Relaxed structures: ScGe2

Biaxial strain was applied to ScGe2 in the (001) plane. Positive strain is tensile. The atoms and the rest of the lattice relaxed, so that the only stress is the imposed one.

ScGe2 (Cmcm), relaxed in mBEEF (VASP):
{"group": "Cmcm", "cell": {"a": 3.904, "b": 14.739, "c": 3.797}, "sites": [["Ge", "4c", 0, 0.2553, 0.25], ["Ge", "4c", 0, 0.4408, 0.75], ["Sc", "4c", 0, 0.1007, 0.75]]}

ScGe2 (Cmcm), relaxed in HSE12s (our DFT code):
{"group": "Cmcm", "cell": {"a": 3.878, "b": 14.934, "c": 3.794}, "sites": [["Ge", "4c", 0, 0.2523, 0.75], ["Ge", "4c", 0, 0.443, 0.25], ["Sc", "4c", 0, 0.102, 0.25]]}

ScGe2 (Cmcm), -1% biaxial strain in the (001) plane, relaxed in r2SCAN (our DFT code):
{"group": "Cmcm", "cell": {"a": 3.835, "b": 14.876, "c": 3.811}, "sites": [["Ge", "4c", 0, 0.2516, 0.25], ["Ge", "4c", 0, 0.4436, 0.75], ["Sc", "4c", 0, 0.1025, 0.75]]}

ScGe2 (Cmcm), -1% biaxial strain in the (001) plane, relaxed in PBEsol (our DFT code):
{"group": "Cmcm", "cell": {"a": 3.821, "b": 14.471, "c": 3.802}, "sites": [["Ge", "4c", 0, 0.2509, 0.75], ["Ge", "4c", 0, 0.4403, 0.25], ["Sc", "4c", 0, 0.1005, 0.25]]}

ScGe2 (Cmcm), -1% biaxial strain in the (001) plane, relaxed in r2SCAN+D3(BJ) (our DFT code):
{"group": "Cmcm", "cell": {"a": 3.816, "b": 14.713, "c": 3.793}, "sites": [["Ge", "4c", 0, 0.2514, 0.25], ["Ge", "4c", 0, 0.4429, 0.75], ["Sc", "4c", 0, 0.1021, 0.75]]}

ScGe2 (Cmcm), -1% biaxial strain in the (001) plane, relaxed in mBEEF (VASP):
{"group": "Cmcm", "cell": {"a": 3.865, "b": 14.591, "c": 3.821}, "sites": [["Ge", "4c", 0, 0.2448, 0.25], ["Ge", "4c", 0, 0.4407, 0.75], ["Sc", "4c", 0, 0.0999, 0.75]]}

ScGe2 (Cmcm), -1% biaxial strain in the (001) plane, relaxed in HSE06 (our DFT code):
{"group": "Cmcm", "cell": {"a": 3.838, "b": 14.757, "c": 3.817}, "sites": [["Ge", "4c", 0, 0.2518, 0.75], ["Ge", "4c", 0, 0.4423, 0.25], ["Sc", "4c", 0, 0.1017, 0.25]]}

ScGe2 (Cmcm), -1% biaxial strain in the (001) plane, relaxed in HSE12s (our DFT code):
{"group": "Cmcm", "cell": {"a": 3.838, "b": 14.785, "c": 3.815}, "sites": [["Ge", "4c", 0, 0.2518, 0.75], ["Ge", "4c", 0, 0.4426, 0.25], ["Sc", "4c", 0, 0.1018, 0.25]]}

ScGe2 (Cmcm), +1% biaxial strain in the (001) plane, relaxed in r2SCAN (our DFT code):
{"group": "Cmcm", "cell": {"a": 3.913, "b": 15.176, "c": 3.765}, "sites": [["Ge", "4c", 0, 0.252, 0.25], ["Ge", "4c", 0, 0.4444, 0.75], ["Sc", "4c", 0, 0.1031, 0.75]]}

ScGe2 (Cmcm), +1% biaxial strain in the (001) plane, relaxed in PBEsol (our DFT code):
{"group": "Cmcm", "cell": {"a": 3.898, "b": 14.763, "c": 3.757}, "sites": [["Ge", "4c", 0, 0.2516, 0.25], ["Ge", "4c", 0, 0.4411, 0.75], ["Sc", "4c", 0, 0.101, 0.75]]}

ScGe2 (Cmcm), +1% biaxial strain in the (001) plane, relaxed in r2SCAN+D3(BJ) (our DFT code):
{"group": "Cmcm", "cell": {"a": 3.893, "b": 15.01, "c": 3.749}, "sites": [["Ge", "4c", 0, 0.2519, 0.25], ["Ge", "4c", 0, 0.4438, 0.75], ["Sc", "4c", 0, 0.1026, 0.75]]}

ScGe2 (Cmcm), +1% biaxial strain in the (001) plane, relaxed in HSE06 (our DFT code):
{"group": "Cmcm", "cell": {"a": 3.915, "b": 15.055, "c": 3.775}, "sites": [["Ge", "4c", 0, 0.2527, 0.75], ["Ge", "4c", 0, 0.443, 0.25], ["Sc", "4c", 0, 0.1021, 0.25]]}

ScGe2 (Cmcm), +1% biaxial strain in the (001) plane, relaxed in HSE12s (our DFT code):
{"group": "Cmcm", "cell": {"a": 3.916, "b": 15.083, "c": 3.773}, "sites": [["Ge", "4c", 0, 0.2527, 0.75], ["Ge", "4c", 0, 0.4433, 0.25], ["Sc", "4c", 0, 0.1022, 0.25]]}

ScGe2 (Cmcm), +2% biaxial strain in the (001) plane, relaxed in r2SCAN (our DFT code):
{"group": "Cmcm", "cell": {"a": 3.951, "b": 15.327, "c": 3.744}, "sites": [["Ge", "4c", 0, 0.2522, 0.25], ["Ge", "4c", 0, 0.4448, 0.75], ["Sc", "4c", 0, 0.1034, 0.75]]}

ScGe2 (Cmcm), +2% biaxial strain in the (001) plane, relaxed in PBEsol (our DFT code):
{"group": "Cmcm", "cell": {"a": 3.937, "b": 14.909, "c": 3.733}, "sites": [["Ge", "4c", 0, 0.2518, 0.25], ["Ge", "4c", 0, 0.4415, 0.75], ["Sc", "4c", 0, 0.1012, 0.75]]}

ScGe2 (Cmcm), +2% biaxial strain in the (001) plane, relaxed in r2SCAN+D3(BJ) (our DFT code):
{"group": "Cmcm", "cell": {"a": 3.931, "b": 15.159, "c": 3.727}, "sites": [["Ge", "4c", 0, 0.2522, 0.75], ["Ge", "4c", 0, 0.4441, 0.25], ["Sc", "4c", 0, 0.1029, 0.25]]}

ScGe2 (Cmcm), +2% biaxial strain in the (001) plane, relaxed in mBEEF (VASP):
{"group": "Cmcm", "cell": {"a": 3.982, "b": 15.033, "c": 3.763}, "sites": [["Ge", "4c", 0, 0.2543, 0.25], ["Ge", "4c", 0, 0.4419, 0.75], ["Sc", "4c", 0, 0.1019, 0.75]]}

ScGe2 (Cmcm), +2% biaxial strain in the (001) plane, relaxed in HSE06 (our DFT code):
{"group": "Cmcm", "cell": {"a": 3.954, "b": 15.204, "c": 3.754}, "sites": [["Ge", "4c", 0, 0.2531, 0.25], ["Ge", "4c", 0, 0.4433, 0.75], ["Sc", "4c", 0, 0.1023, 0.75]]}

ScGe2 (Cmcm), +2% biaxial strain in the (001) plane, relaxed in HSE12s (our DFT code):
{"group": "Cmcm", "cell": {"a": 3.954, "b": 15.233, "c": 3.752}, "sites": [["Ge", "4c", 0, 0.2531, 0.75], ["Ge", "4c", 0, 0.4437, 0.25], ["Sc", "4c", 0, 0.1025, 0.25]]}

ScGe2 (Cmcm), +2% biaxial strain in the (001) plane, other dimensions held, relaxed in r2SCAN (our DFT code):
{"group": "Cmcm", "cell": {"a": 3.951, "b": 15.327, "c": 3.788}, "sites": [["Ge", "4c", 0, 0.252, 0.25], ["Ge", "4c", 0, 0.4449, 0.75], ["Sc", "4c", 0, 0.1034, 0.75]]}

ScGe2 (Cmcm), +2% biaxial strain in the (001) plane, other dimensions held, relaxed in PBEsol (our DFT code):
{"group": "Cmcm", "cell": {"a": 3.937, "b": 14.909, "c": 3.78}, "sites": [["Ge", "4c", 0, 0.2517, 0.25], ["Ge", "4c", 0, 0.4415, 0.75], ["Sc", "4c", 0, 0.1012, 0.75]]}

ScGe2 (Cmcm), +2% biaxial strain in the (001) plane, other dimensions held, relaxed in r2SCAN+D3(BJ) (our DFT code):
{"group": "Cmcm", "cell": {"a": 3.931, "b": 15.159, "c": 3.77}, "sites": [["Ge", "4c", 0, 0.252, 0.75], ["Ge", "4c", 0, 0.4443, 0.25], ["Sc", "4c", 0, 0.1029, 0.25]]}

ScGe2 (Cmcm), +2% biaxial strain in the (001) plane, other dimensions held, relaxed in HSE06 (our DFT code):
{"group": "Cmcm", "cell": {"a": 3.954, "b": 15.204, "c": 3.796}, "sites": [["Ge", "4c", 0, 0.2528, 0.25], ["Ge", "4c", 0, 0.4434, 0.75], ["Sc", "4c", 0, 0.1023, 0.75]]}

ScGe2 (Cmcm), +2% biaxial strain in the (001) plane, other dimensions held, relaxed in HSE12s (our DFT code):
{"group": "Cmcm", "cell": {"a": 3.954, "b": 15.233, "c": 3.794}, "sites": [["Ge", "4c", 0, 0.2529, 0.75], ["Ge", "4c", 0, 0.4438, 0.25], ["Sc", "4c", 0, 0.1025, 0.25]]}
